Tetragonal CaRu4Ge6 from first principles

The starting structure is a calculated one from the Open Quantum Materials Database.

PBEsol: plane-wave DFT (Quantum ESPRESSO), gave the structure
MACE-MPA-0: machine-learned potential, relaxed for itself

Computing times, on virtual CPUs of a shared Intel Xeon server
Method | k-points | One run
PBEsol (Quantum ESPRESSO) | 6×6×6 | 2.6 min on 4 CPUs
r2SCAN (GPAW) | 6×6×6 | not given
HSE06 (VASP) | 3×3×3 | not given
MACE-MPA-0 | n/a | under 1 s on 1 CPU
PBEsol+DMFT (w2dynamics) | 8×8×8 | not given
One run is the wall time to compute the 11-atom cell from scratch, at fixed geometry with those k-points, plus any analysis of its bands, orbitals and charges, which differs between methods. DMFT's k-points and times are for primitive cells, which can have fewer atoms, and one run covers its bands and all the iterations of its loop.

The crystal is tetragonal (I-42m). Its primitive cell in POSCAR format:
CaRu4Ge6
1.0
-3.2259 3.2259 4.557
3.2259 -3.2259 4.557
3.2259 3.2259 -4.557
Ca Ge Ru
1 6 4
Direct
0 0 0
0 0.5 0.5
0.5 0 0.5
0.5213 0.8823 0
0.1177 0.1177 0.639
0.8823 0.5213 0
0.4787 0.4787 0.361
0.2433 0.5839 0
0.4161 0.4161 0.6594
0.5839 0.2433 0
0.7567 0.7567 0.3406

At 0 K, PBEsol finds no imaginary vibration at the zone centre.

Formation energy (eV/atom): PBEsol gives −0.354, MACE-MPA-0 gives −0.330
Volume per atom (Å³): PBEsol gives 17.25, MACE-MPA-0 gives 18.09
Bulk modulus (GPa): PBEsol gives 147, MACE-MPA-0 gives 126
Shear modulus (GPa): PBEsol gives 65, MACE-MPA-0 gives 57
Debye temperature from elasticity (K): PBEsol gives 374, MACE-MPA-0 gives 354
Highest TO phonon at Γ (cm⁻¹): PBEsol gives 320, MACE-MPA-0 gives 278

It has no band gap in PBEsol. Dynamical mean-field theory (PBEsol+DMFT in w2dynamics; U = 4.7 eV and J = 0.62 eV on Ru d) describes the paramagnet at 600 K. Such results depend on U and J. The paramagnet is a Fermi liquid. It has a mass enhancement of 1.1 and no large unscreened d moment.